Relaxed structures: SnSiC2

Superlattices of SnSiC2 and SnGeC2 were built with (0001) interfaces. Each has n planes of Si and then n of Ge, and n was varied. Each stands free: its atoms and lattice relaxed, so the two kinds of layer share one in-plane lattice. The two pure crystals are given unstrained, in the same structure.

Sn2SiGeC4 (P3m1), 1 + 1 superlattice, relaxed in PBE:
{"group": "P3m1", "cell": {"a": 3.385, "c": 11.155}, "sites": [["C", "1a", 0, 0, 0.2409], ["C", "1b", "1/3", "2/3", 0.006], ["C", "1b", "1/3", "2/3", 0.5144], ["C", "1c", "2/3", "1/3", 0.7336], ["Ge", "1a", 0, 0, 0.0638], ["Si", "1c", "2/3", "1/3", 0.5656], ["Sn", "1b", "1/3", "2/3", 0.3152], ["Sn", "1b", "1/3", "2/3", 0.8085]]}

Sn2SiGeC4 (P3m1), 2 + 2 superlattice, relaxed in PBE:
{"group": "P3m1", "cell": {"a": 3.385, "c": 22.311}, "sites": [["C", "1a", 0, 0, 0.1188], ["C", "1a", 0, 0, 0.6185], ["C", "1b", "1/3", "2/3", 0.0013], ["C", "1b", "1/3", "2/3", 0.2547], ["C", "1b", "1/3", "2/3", 0.5089], ["C", "1b", "1/3", "2/3", 0.7555], ["C", "1c", "2/3", "1/3", 0.3721], ["C", "1c", "2/3", "1/3", 0.8651], ["Ge", "1a", 0, 0, 0.0302], ["Ge", "1c", "2/3", "1/3", 0.2835], ["Si", "1a", 0, 0, 0.5345], ["Si", "1c", "2/3", "1/3", 0.7811], ["Sn", "1b", "1/3", "2/3", 0.1559], ["Sn", "1b", "1/3", "2/3", 0.4093], ["Sn", "1b", "1/3", "2/3", 0.656], ["Sn", "1b", "1/3", "2/3", 0.9026]]}

Sn2SiGeC4 (P3m1), 3 + 3 superlattice, relaxed in PBE:
{"group": "P3m1", "cell": {"a": 3.385, "c": 33.464}, "sites": [["C", "1a", 0, 0, 0.0781], ["C", "1a", 0, 0, 0.4159], ["C", "1a", 0, 0, 0.7445], ["C", "1b", "1/3", "2/3", 0.1687], ["C", "1b", "1/3", "2/3", 0.3376], ["C", "1b", "1/3", "2/3", 0.507], ["C", "1b", "1/3", "2/3", 0.6715], ["C", "1b", "1/3", "2/3", 0.8359], ["C", "1b", "1/3", "2/3", 0.9998], ["C", "1c", "2/3", "1/3", 0.247], ["C", "1c", "2/3", "1/3", 0.5801], ["C", "1c", "2/3", "1/3", 0.909], ["Ge", "1a", 0, 0, 0.019], ["Ge", "1a", 0, 0, 0.3568], ["Ge", "1c", "2/3", "1/3", 0.1879], ["Si", "1a", 0, 0, 0.6885], ["Si", "1c", "2/3", "1/3", 0.5241], ["Si", "1c", "2/3", "1/3", 0.853], ["Sn", "1b", "1/3", "2/3", 0.1028], ["Sn", "1b", "1/3", "2/3", 0.2717], ["Sn", "1b", "1/3", "2/3", 0.4406], ["Sn", "1b", "1/3", "2/3", 0.6051], ["Sn", "1b", "1/3", "2/3", 0.7695], ["Sn", "1b", "1/3", "2/3", 0.9339]]}

SnGeC2 (P63mc), relaxed in PBE:
{"group": "P6_3mc", "cell": {"a": 3.428, "c": 11.263}, "sites": [["C", "2a", 0, 0, 0.0078], ["C", "2b", "1/3", "2/3", 0.7403], ["Ge", "2b", "1/3", "2/3", 0.5642], ["Sn", "2a", 0, 0, 0.3117]]}
